Crystal record: TiPtCoAl (P4mm)

This crystal was built from TiRhCoAl (P4mm; itself made from TiCo2Al by substitution) by replacing Rh by Pt.

Method
The geometry is from PBEsol (our DFT code, 420 eV cutoff) under symmetry constraints. Values from the machine-learned potential PET-OMat-S follow a separate relaxation.

Computing times, on virtual CPUs of a shared Intel Xeon (Granite Rapids) server
Method | k-points | One run
PBEsol (our DFT code) | 12×12×6 | 55 s on 1 CPU
r2SCAN (our DFT code) | 12×12×6 | 46 s on 1 CPU
PET-OMat-S | n/a | under 1 s on 1 CPU
One run is the wall time to compute the 4-atom cell from scratch, at fixed geometry with those k-points, plus any analysis of its bands, orbitals and charges, which differs between methods.

The properties listed below are for a state with no moment on Co. The plasma energy is the unscreened one, from the bands' slopes on the Fermi surface, which was sampled on a fine grid of its own, and not on the k-mesh. It is not the plasmon's energy, which is shifted by transitions between bands. Among metals that have been measured, Drude fits to optical data mostly come within 10% of such values for simple and noble metals. They are up to about 40% lower for transition metals and their compounds, and lower still for strongly correlated ones. The mean over directions is a root mean square, and can be far from the value in any one direction: here the values in the basal plane and along c differ by a factor of up to 1.9. Spin-orbit coupling can matter with Pt: in tests on metals with 5d elements, it lowered the plasma energy by 5% typically and 17% at most. The product ρλ of resistivity and mean free path follows from the Fermi surface alone, which was sampled on a fine grid of its own, and not on the k-mesh. It assumes one mean free path λ for all electrons, and gives neither ρ nor λ by itself. The smaller it is, the less resistivity a thin film's or wire's surfaces add. As a guide to real films it is rough: among metals that have been measured, fits to resistivity against thickness match it for some, and are larger for most, at times tenfold. The mean over directions is a harmonic one, and can be far from the value in any one direction: here the values in the basal plane and along c differ by a factor of up to 4.3. Spin-orbit coupling can matter with Pt: in tests on W and Pt, it raised ρλ by 10 to 25%.

Structure
The crystal is tetragonal (P4mm). Its primitive cell in extended XYZ format, in Å:
4
Lattice="3.1008 0 0 0 3.1008 0 0 0 5.6433" pbc="T T T"
Al 0 0 0.059
Ti 0 0 2.712
Co 1.55 1.55 1.435
Pt 1.55 1.55 4.259

Stability
At 0 K, PBEsol finds an imaginary vibration in a supercell of 72 atoms, which may only come from too few k-points, though PBEsol in the program VASP finds no imaginary vibration at the zone centre.

Properties
Property | PBEsol | PET-OMat-S
Formation energy (eV/atom) | −0.708 | −0.704
Volume per atom (Å³) | 13.56 | 14.13
Drude plasma energy (mean over directions), in eV | 4.10 | n/a
Resistivity times mean free path, ρλ (mean over directions), in 10⁻¹⁶ Ω m² | 10.2 | n/a

It has no band gap in PBEsol, and the states at the Fermi level are mainly Co d and Ti d.